Relaxed structures: CaZrO3

Biaxial strain was applied to CaZrO3 in the (0001) plane. Positive strain is tensile. Indices refer to the conventional cell of the ordered crystal (P3m1). The atoms and the rest of the lattice relaxed, so that the only stress is the imposed one.

CaZrO3 (P3m1), -2% biaxial strain in the (0001) plane, relaxed in LDA (VASP):
{"group": "P3m1", "cell": {"a": 3.455, "c": 5.724}, "sites": [["Ca", "1a", 0, 0, 0.2342], ["O", "1a", 0, 0, 0.673], ["O", "1b", "1/3", "2/3", 0.3908], ["O", "1c", "2/3", "1/3", 0.9618], ["Zr", "1b", "1/3", "2/3", 0.7403]]}

CaZrO3 (P3m1), -1% biaxial strain in the (0001) plane, relaxed in LDA (VASP):
{"group": "P3m1", "cell": {"a": 3.49, "c": 5.662}, "sites": [["Ca", "1a", 0, 0, 0.2343], ["O", "1a", 0, 0, 0.6751], ["O", "1b", "1/3", "2/3", 0.3887], ["O", "1c", "2/3", "1/3", 0.9617], ["Zr", "1b", "1/3", "2/3", 0.7402]]}

CaZrO3 (P3m1), +1% biaxial strain in the (0001) plane, relaxed in LDA (VASP):
{"group": "P3m1", "cell": {"a": 3.561, "c": 5.534}, "sites": [["Ca", "1a", 0, 0, 0.2344], ["O", "1a", 0, 0, 0.6793], ["O", "1b", "1/3", "2/3", 0.3844], ["O", "1c", "2/3", "1/3", 0.9612], ["Zr", "1b", "1/3", "2/3", 0.7407]]}

CaZrO3 (P3m1), +2% biaxial strain in the (0001) plane, relaxed in LDA (VASP):
{"group": "P3m1", "cell": {"a": 3.596, "c": 5.468}, "sites": [["Ca", "1a", 0, 0, 0.2344], ["O", "1a", 0, 0, 0.6815], ["O", "1b", "1/3", "2/3", 0.3821], ["O", "1c", "2/3", "1/3", 0.9608], ["Zr", "1b", "1/3", "2/3", 0.7412]]}

CaZrO3 (P3m1), +2% biaxial strain in the (0001) plane, other dimensions held, relaxed in LDA (VASP):
{"group": "P3m1", "cell": {"a": 3.596, "c": 5.599}, "sites": [["Ca", "1a", 0, 0, 0.2358], ["O", "1a", 0, 0, 0.6802], ["O", "1b", "1/3", "2/3", 0.386], ["O", "1c", "2/3", "1/3", 0.959], ["Zr", "1b", "1/3", "2/3", 0.739]]}
